Relaxed structures: TiMoC

Films of TiMoC with (11-20) faces were cut to different thicknesses. Each has the bulk's composition, and bare surfaces. The in-plane lattice was held at the bulk's, and all atoms relaxed.

TiMoC (R3m), relaxed in r2SCAN:
{"group": "R3m", "cell": {"a": 3.037, "c": 14.296}, "sites": [["C", "3a", 0, 0, 0.5002], ["Mo", "3a", 0, 0, 0.2479], ["Ti", "3a", 0, 0, 0.752]]}

TiMoC (R3m), relaxed in r2SCAN+SOC:
{"group": "R3m", "cell": {"a": 3.037, "c": 14.3}, "sites": [["C", "3a", 0, 0, 0.5002], ["Mo", "3a", 0, 0, 0.2479], ["Ti", "3a", 0, 0, 0.752]]}

The (11-20) surface of TiMoC (R3m), 4.5 Å film, relaxed in r2SCAN:
9
Lattice="5.0777 0.0025 0 -1.8189 4.9359 0 0 0 16.018" pbc="T T F"
C 0.715 4.889 6.518
Ti 0.861 1.144 6.628
Mo 2.377 3.885 6.63
Mo 3.352 1.193 8.009
C 1.718 2.488 8.009
Ti -0.131 3.64 8.009
Ti 0.861 1.144 9.39
Mo 2.377 3.885 9.388
C 0.715 4.889 9.5

The (11-20) surface of TiMoC (R3m), 4.5 Å film, relaxed in PBEsol:
9
Lattice="5.0384 -0.0004 0 -1.8076 4.9051 0 0 0 16.018" pbc="T T F"
C 0.726 4.882 6.535
Ti 0.848 1.121 6.588
Mo 2.392 3.851 6.723
Mo 3.305 1.223 8.009
C 1.618 2.412 8.009
Ti -0.124 3.632 8.009
Mo 2.392 3.851 9.295
Ti 0.848 1.121 9.43
C 0.726 4.882 9.483

The (11-20) surface of TiMoC (R3m), 4.5 Å film, relaxed in r2SCAN+SOC:
9
Lattice="5.0793 0.0034 0 -1.8187 4.9351 0 0 0 16.018" pbc="T T F"
C 0.717 4.89 6.519
Ti 0.861 1.143 6.627
Mo 2.38 3.886 6.635
Mo 3.353 1.195 8.009
C 1.715 2.485 8.009
Ti -0.129 3.641 8.009
Ti 0.861 1.143 9.391
Mo 2.38 3.886 9.383
C 0.717 4.89 9.499

The (11-20) surface of TiMoC (R3m), 6.0 Å film, relaxed in r2SCAN:
12
Lattice="5.0777 0.0025 0 -1.8189 4.9359 0 0 0 17.5269" pbc="T T F"
Ti 0.879 1.099 6.474
C 0.722 4.886 6.547
Mo 2.502 3.987 6.819
C 1.585 2.428 7.908
Mo 3.271 1.253 8.001
Ti -0.093 3.63 8.02
Ti 0.816 1.162 9.507
Mo 2.362 3.721 9.526
C 0.676 4.896 9.619
Mo 3.411 1.519 10.708
C 1.632 2.418 10.98
Ti -0.03 3.567 11.053

The (11-20) surface of TiMoC (R3m), 6.0 Å film, relaxed in PBEsol:
12
Lattice="5.0384 -0.0004 0 -1.8076 4.9051 0 0 0 17.5269" pbc="T T F"
Ti 0.855 1.108 6.503
C 0.72 4.859 6.549
Mo 2.478 3.92 6.807
C 1.584 2.424 7.927
Mo 3.252 1.237 8.003
Ti -0.1 3.619 8.031
Ti 0.804 1.166 9.496
Mo 2.348 3.69 9.524
C 0.68 4.877 9.6
Mo 3.381 1.468 10.72
C 1.624 2.407 10.978
Ti -0.049 3.56 11.024

The (11-20) surface of TiMoC (R3m), 6.0 Å film, relaxed in r2SCAN+SOC:
12
Lattice="5.0793 0.0034 0 -1.8187 4.9351 0 0 0 17.5269" pbc="T T F"
Ti 0.881 1.1 6.473
C 0.724 4.886 6.546
Mo 2.502 3.986 6.82
C 1.585 2.428 7.909
Mo 3.272 1.253 8.001
Ti -0.092 3.63 8.021
Ti 0.817 1.163 9.506
Mo 2.363 3.721 9.525
C 0.676 4.895 9.618
Mo 3.412 1.519 10.707
C 1.634 2.418 10.981
Ti -0.028 3.567 11.054

The (11-20) surface of TiMoC (R3m), 7.5 Å film, relaxed in r2SCAN:
15
Lattice="5.0777 0.0025 0 -1.8189 4.9359 0 0 0 19.0359" pbc="T T F"
Ti 0.929 1.1 6.441
C 2.629 0.018 6.526
Mo 2.55 3.993 6.88
C 1.564 2.413 7.892
Mo 3.281 1.239 8.02
Ti -0.119 3.653 7.964
Ti 0.778 1.159 9.518
Mo 2.286 3.678 9.518
C 0.617 4.9 9.518
Mo 3.281 1.239 11.016
C 1.564 2.413 11.143
Ti -0.119 3.653 11.072
Mo 2.55 3.993 12.156
C 2.629 0.018 12.51
Ti 0.929 1.1 12.595

The (11-20) surface of TiMoC (R3m), 7.5 Å film, relaxed in PBEsol:
15
Lattice="5.0384 -0.0004 0 -1.8076 4.9051 0 0 0 19.0359" pbc="T T F"
C 2.6 0.004 6.542
Ti 0.908 1.11 6.473
Mo 2.521 3.938 6.868
C 1.563 2.405 7.916
Mo 3.261 1.227 8.032
Ti -0.123 3.633 7.979
Ti 0.775 1.174 9.518
Mo 2.279 3.651 9.518
C 0.62 4.875 9.518
Mo 3.261 1.227 11.004
C 1.563 2.405 11.12
Ti -0.123 3.633 11.056
Mo 2.521 3.938 12.167
C 2.6 0.004 12.494
Ti 0.908 1.11 12.563

The (11-20) surface of TiMoC (R3m), 7.5 Å film, relaxed in r2SCAN+SOC:
15
Lattice="5.0793 0.0034 0 -1.8187 4.9351 0 0 0 19.0359" pbc="T T F"
Ti 0.929 1.1 6.441
C 2.63 0.019 6.525
Mo 2.551 3.994 6.88
C 1.565 2.413 7.893
Mo 3.282 1.239 8.021
Ti -0.118 3.653 7.963
Ti 0.779 1.159 9.518
Mo 2.288 3.678 9.518
C 0.618 4.899 9.518
Mo 3.282 1.239 11.015
C 1.565 2.413 11.143
Ti -0.118 3.653 11.073
Mo 2.551 3.994 12.156
C 2.63 0.019 12.511
Ti 0.929 1.1 12.594

The (11-20) surface of TiMoC (R3m), 9.1 Å film, relaxed in r2SCAN:
18
Lattice="5.0777 0.0025 0 -1.8189 4.9359 0 0 0 20.5449" pbc="T T F"
Ti 1.007 1.133 6.407
C 2.683 0.045 6.482
Mo 2.579 4.03 6.913
C 1.588 2.435 7.907
Mo 3.293 1.242 8.041
Ti -0.096 3.668 7.956
Ti 0.738 1.143 9.423
Mo 2.291 3.662 9.536
C 0.581 4.864 9.519
Mo 3.2 1.194 11.009
C 1.491 2.396 11.026
Ti -0.172 3.611 11.122
Mo 2.384 3.71 12.504
Ti 0.813 1.2 12.589
C 0.679 4.903 12.638
Mo 3.489 1.562 13.632
C 1.774 2.513 14.063
Ti 0.098 3.601 14.138

The (11-20) surface of TiMoC (R3m), 9.1 Å film, relaxed in PBEsol:
18
Lattice="5.0384 -0.0004 0 -1.8076 4.9051 0 0 0 20.5449" pbc="T T F"
Ti 0.983 1.148 6.442
C 2.64 0.02 6.508
Mo 2.551 3.977 6.896
C 1.591 2.429 7.933
Ti -0.102 3.644 7.975
Mo 3.271 1.226 8.054
Ti 0.736 1.153 9.434
Mo 2.283 3.636 9.547
C 0.585 4.839 9.52
Mo 3.187 1.184 10.998
C 1.489 2.386 11.025
Ti -0.168 3.606 11.111
Mo 2.368 3.679 12.491
Ti 0.802 1.191 12.57
C 0.687 4.882 12.612
Mo 3.454 1.524 13.649
C 1.736 2.472 14.037
Ti 0.079 3.6 14.103

The (11-20) surface of TiMoC (R3m), 9.1 Å film, relaxed in r2SCAN+SOC:
18
Lattice="5.0793 0.0034 0 -1.8187 4.9351 0 0 0 20.5449" pbc="T T F"
Ti 1.007 1.133 6.408
C 2.683 0.046 6.481
Mo 2.58 4.031 6.913
C 1.59 2.436 7.907
Mo 3.295 1.241 8.04
Ti -0.096 3.666 7.955
Ti 0.739 1.143 9.423
Mo 2.293 3.662 9.537
C 0.583 4.863 9.519
Mo 3.202 1.195 11.008
C 1.492 2.396 11.026
Ti -0.17 3.611 11.122
Mo 2.385 3.709 12.505
Ti 0.814 1.199 12.59
C 0.681 4.904 12.638
Mo 3.489 1.563 13.632
C 1.773 2.514 14.064
Ti 0.097 3.601 14.137
